Computed properties of Ga4NP2Sb (P-4m2)

This crystal was derived from In4NP2Sb (P-4m2; itself made from InP by substitution) by replacing In by Ga.

Structure relaxed by r2SCAN in the program VASP. Also run on that structure: LAK (VASP). Relaxed separately: PBE (VASP) and the machine-learned potential PET-OMAD-S.

Computing times, on virtual CPUs of a shared server
Method | k-points | One run
r2SCAN (VASP) | 9×9×4 | 3.2 min on 2 CPUs
PBE (VASP) | 9×9×4 | 3.9 min on 1 CPU
LAK (VASP) | 9×9×4 | 5.1 min on 2 CPUs
PET-OMAD-S | n/a | under 1 s on 1 CPU
One run is the wall time to compute the 8-atom cell from scratch, at fixed geometry with those k-points, plus any analysis of its bands, orbitals and charges, which differs between methods.

The density of states is a broadened average over interpolated bands, and can be 20% or more from the value at the Fermi level itself. The formation energy's elemental references include orthorhombic P.

Property | Method and value
Band gap (eV) | r2SCAN gives 0.06, PBE gives 0.00, LAK gives 0.24
Formation energy (eV/atom) | r2SCAN gives −0.227, PBE gives −0.130, PET-OMAD-S gives −0.175
Volume per atom (Å³) | r2SCAN gives 19.50, PBE gives 20.17, PET-OMAD-S gives 19.26
Bulk modulus (GPa) | PET-OMAD-S gives 85
Density of states at E_F (states/eV per atom) | PBE gives 0.12

The r2SCAN gap is so narrow that the bands may be crossed or inverted.

At 0 K, PET-OMAD-S finds no imaginary vibration in a supercell of 32 atoms.

The crystal is tetragonal (P-4m2). Its primitive cell in extended XYZ format, in Å:
8
Lattice="0 3.8304 0 0 0 3.8304 10.6341 0 0" pbc="T T T"
N 0 0 0
P 2.278 1.915 1.915
P 8.356 1.915 1.915
Ga 9.715 1.915 0
Ga 7.01 0 1.915
Ga 3.624 1.915 0
Ga 0.919 0 1.915
Sb 5.317 0 0